In2B2Al3P7 (R3m)

In2B2Al3P7 was derived from In2Ga2Al3As7 (R3m; itself made from AlAs by substitution) by replacing Ga by B, then replacing As by P.

How was it computed?
We optimised the atoms and lattice with plane-wave r2SCAN in VASP, keeping the symmetry. We then ran the hybrid HSE06 (VASP) on the result. For comparison we relaxed it with PBEsol (VASP).

Computing times, on virtual CPUs of a shared Intel Xeon server
Method | k-points | One run
r2SCAN (VASP) | 7×7×7 | 3.6 min on 8 CPUs
PBEsol (VASP) | 7×7×7 | 1.9 min on 6 CPUs
HSE06 (VASP) | 4×4×4 | 12 min on 16 CPUs
One run is the wall time to compute the 14-atom cell from scratch, at fixed geometry with those k-points, plus any analysis of its bands, orbitals and charges, which differs between methods.

The formation energy's elemental references include orthorhombic P.

What does the calculation predict?
Method | Band gap (eV) | Formation energy (eV/atom) | Volume per atom (Å³) | Harmonic-mean electron mass (m_e)
r2SCAN | 0.43 | −0.259 | 19.40 | 0.176
HSE06 | 0.93 | n/a | n/a | n/a
PBEsol | 0.18 | −0.134 | 19.20 | n/a

In r2SCAN the gap is direct; the valence edge is mainly P p; the conduction edge is mainly B s and P s.

What is known of its stability?
At 0 K, the machine-learned potential PET-OMat-S+D3(BJ) finds no imaginary vibration in a supercell of 56 atoms.

Where are the atoms?
data_In2B2Al3P7
_symmetry_space_group_name_H-M 'R3m'
_symmetry_Int_Tables_number 160
_cell_length_a 3.779
_cell_length_b 3.779
_cell_length_c 65.908
_cell_angle_alpha 90
_cell_angle_beta 90
_cell_angle_gamma 120
loop_
_atom_site_label
_atom_site_fract_x
_atom_site_fract_y
_atom_site_fract_z
Al1 0 0 0.9971
Al2 0 0 0.1393
Al3 0 0 0.5758
B1 0 0 0.4275
B2 0 0 0.2852
P1 0 0 0.6764
P2 0 0 0.398
P3 0 0 0.1034
P4 0 0 0.8186
P5 0 0 0.5405
P6 0 0 0.2554
P7 0 0 0.9613
In1 0 0 0.7146
In2 0 0 0.8569